TiVC2 (R3m)

TiVC2 was modelled from TiMoC2 (R3m) by replacing Mo by V.

Method
The geometry is from r2SCAN (our DFT code, 500 eV cutoff) under symmetry constraints. Values from the hybrid HSE06 (our DFT code) and PBEsol (our DFT code) follow a separate relaxation.

Computing times, on virtual CPUs of a shared AMD EPYC server
Method | k-points | One run
r2SCAN (our DFT code) | 14×14×14 | 48 s on 1 CPU
PBEsol (our DFT code) | 14×14×14 | 29 s on 1 CPU
MGGAC (VASP) | 14×14×14 | not given
r2SCAN+rVV10 (our DFT code) | 14×14×14 | 24 s on 1 CPU
HSE06 (our DFT code) | 11×11×11 | 33 s on 4 CPUs
RPA@r2SCAN (VASP) | n/a | not given
One run is the wall time to compute the 4-atom cell from scratch, at fixed geometry with those k-points, plus any analysis of its bands, orbitals and charges, which differs between methods. The RPA's time for a cell covers about twenty starts of its program, on the primitive cell and several k-meshes, which count as one run.

The formation energy's elemental references include diamond-cubic C. HSE06 tends to make a metal's bands too wide and its moments too large, so a GGA is often nearer to measurement. The density of states is a broadened average over interpolated bands, and can be 20% or more from the value at the Fermi level itself.

Structure
data_TiVC2
_symmetry_space_group_name_H-M 'R3m'
_symmetry_Int_Tables_number 160
_cell_length_a 2.967
_cell_length_b 2.967
_cell_length_c 15.304
_cell_angle_alpha 90
_cell_angle_beta 90
_cell_angle_gamma 120
loop_
_atom_site_label
_atom_site_fract_x
_atom_site_fract_y
_atom_site_fract_z
C1 0 0 0.4259
C2 0 0 0.5876
Ti1 0 0 0
V1 0 0 0.1754

Properties
Property | r2SCAN | HSE06 | PBEsol
Formation energy (eV/atom) | −0.608 | −0.584 | −0.533
Volume per atom (Å³) | 9.72 | 9.52 | 9.51
Bulk modulus (GPa) | n/a | n/a | 284
Density of states at E_F (states/eV per atom) | 0.58 | 0.44 | 0.58
Shear modulus (GPa) | n/a | n/a | 159
Debye temperature from elasticity (K) | n/a | n/a | 852

It has no band gap in r2SCAN, and the states at the Fermi level are mainly V d. It has none in HSE06 either. The machine-learned potential SevenNet-0 disagrees on the shear modulus, giving 108 GPa.

Stability
At 0 K, r2SCAN finds no imaginary vibration at the zone centre. The RPA's numerical error is about 5 meV per atom in a crystal with a clear gap and 15 in one without, or at times three times that, so it doesn't resolve smaller differences. In RPA@r2SCAN (VASP), at the r2SCAN geometry, this crystal's formation energy from the elements is −0.498 eV/atom.